Crystal record: La2HfZn3In6 (C2/m)

La2HfZn3In6 was modelled from ScZnIn2 (P4/mmm) by replacing Sc by Hf, then replacing 66.7% of the Hf by La in an ordered pattern.

How was it computed?
We optimised the atoms and lattice with plane-wave r2SCAN, keeping the symmetry. For comparison we relaxed it with PBEsol and the machine-learned potential PET-MAD-S 1.6.

Computing times, on virtual CPUs of a shared AMD EPYC server
Method | k-points | One run
r2SCAN | 6×6×4 | 2.6 min on 1 CPU
PBEsol | 6×6×4 | 96 s on 1 CPU
PET-MAD-S 1.6 | n/a | under 1 s on 1 CPU
One run is the wall time to compute the 12-atom cell from scratch, at fixed geometry with those k-points, plus any analysis of its bands, orbitals and charges, which differs between methods.

The density of states is a broadened average over interpolated bands, and can be 20% or more from the value at the Fermi level itself.

Where are the atoms?
The crystal is monoclinic (C2/m). Its primitive cell in extended XYZ format, in Å:
12
Lattice="4.5239 0.0096 4.5999 0.0096 4.5239 4.5999 -4.4843 -4.4843 4.5508" pbc="T T T"
La -4.398 -4.398 4.519
La -0.054 -0.054 9.199
Hf 0.016 0.016 4.583
Zn -2.077 -2.077 4.477
Zn 2.11 2.11 4.69
Zn 2.283 2.283 9.183
In -0.027 2.198 2.435
In 0.021 2.278 6.883
In 0.06 -2.166 6.732
In 2.198 -0.027 2.435
In 2.278 0.021 6.883
In -2.166 0.06 6.732

What is known of its stability?
At 0 K, r2SCAN finds no imaginary vibration at the zone centre. Its r2SCAN energy of mixing from HfZnIn2 and LaZnIn2 in the P4/mmm structure is +17 meV/atom.

What does the calculation predict?
Formation energy (eV/atom): r2SCAN gives −0.337, PBEsol gives −0.295, PET-MAD-S 1.6 gives −0.346
Volume per atom (Å³): r2SCAN gives 23.28, PBEsol gives 22.54, PET-MAD-S 1.6 gives 23.33
Bulk modulus (GPa): PBEsol gives 69, PET-MAD-S 1.6 gives 55
Density of states within 0.4 eV of E_F (states/eV per atom): r2SCAN gives 0.39, PBEsol gives 0.43

It has no band gap in r2SCAN.